Orthorhombic Ho2Ni3Ge5 from first principles

The starting structure is that of Ho2Ni3Si5 (Ibam), with Si replaced by Ge.

Method
VASP relaxed the atoms and the lattice in PBE, with PBE PAW potentials (Ni_pv, Ge_d, Ho_3), a 520 eV cutoff, Gaussian smearing of 0.1 eV and 5×5×5 k-points along the computed cell's own vectors. The spins are collinear and spin–orbit coupling is left out, so no moment has an orbital part. An atom's moment is the part within a sphere round it, so the atoms' moments needn't add up to the cell's.

Computing times, on virtual CPUs of a shared Intel Xeon server
Method | k-points | Work | Runs | Total CPU time
PBE (VASP) | 5×5×5 | 1 cell of 20 atoms, relaxed | 4 | 7.4 h
A total includes any relaxation, mostly from another method's geometry, and further runs for band edges, spin states, other properties or references, whose cells and meshes can differ.

The 4f electrons of Ho are frozen in the core, as in Ho³⁺, so no computed moment includes theirs. By Hund's rules the free ion has 10 μB, from spin and orbit together, and a crystal's field can lower that. The PBE formation energy is against the pure elements, each relaxed by the same method, and has no fitted corrections. In a test on known compounds, such values lay typically 0.05 eV per atom from measured enthalpies, and over 0.18 in one case of ten. It doesn't show whether the crystal is stable against other compounds.

Structure
The crystal is orthorhombic (Ibam). Its 20-atom cell in POSCAR format:
Ho2Ni3Ge5
1.0
-4.8739 5.7745 2.939
4.8739 -5.7745 2.939
4.8739 5.7745 -2.939
Ni Ge Ho
6 10 4
Direct
0.1384 0.1082 0.2466
0.25 0.75 0.5
0.6384 0.3918 0.0302
0.3616 0.6082 0.9698
0.8616 0.8918 0.7534
0.75 0.25 0.5
0.75 0.75 0
0.25 0.25 0
0.0216 0.75 0.2716
0.4784 0.75 0.7284
0.9784 0.25 0.7284
0.5216 0.25 0.2716
0.5972 0.1614 0.7586
0.0972 0.3386 0.4358
0.9028 0.6614 0.5642
0.4028 0.8386 0.2414
0.8637 0.2329 0.0966
0.1363 0.7671 0.9034
0.6363 0.7329 0.3692
0.3637 0.2671 0.6308

Spin moments in μB, without the 4f electrons of Ho, in the same order of atoms:
PBE: 0.00 0.00 0.00 0.00 0.00 0.00 0.00 0.00 0.00 0.00 0.00 0.00 0.00 0.00 0.00 0.00 0.00 0.00 0.00 0.00

Results
Net spin moment of the 20-atom cell, without the 4f electrons of Ho: PBE gives 0.00 μB
Formation energy: PBE gives −0.621 eV/atom
Volume: PBE gives 16.54 Å³ per atom

In PBE the state given has no atom with a moment of 0.1 μB or more, and no gap or one of under 0.1 eV. Its spins started with sizes of 1.5 μB on Ni. The crystal was first relaxed from a start with parallel spins, and two other patterns of signs were then tried at that geometry. Both ended with much the same moments as the first. An order that wasn't tried may lie lower. The relaxation kept the symmetry of the atoms and their starting spins. Any distortions of under 0.02 Å were then averaged out.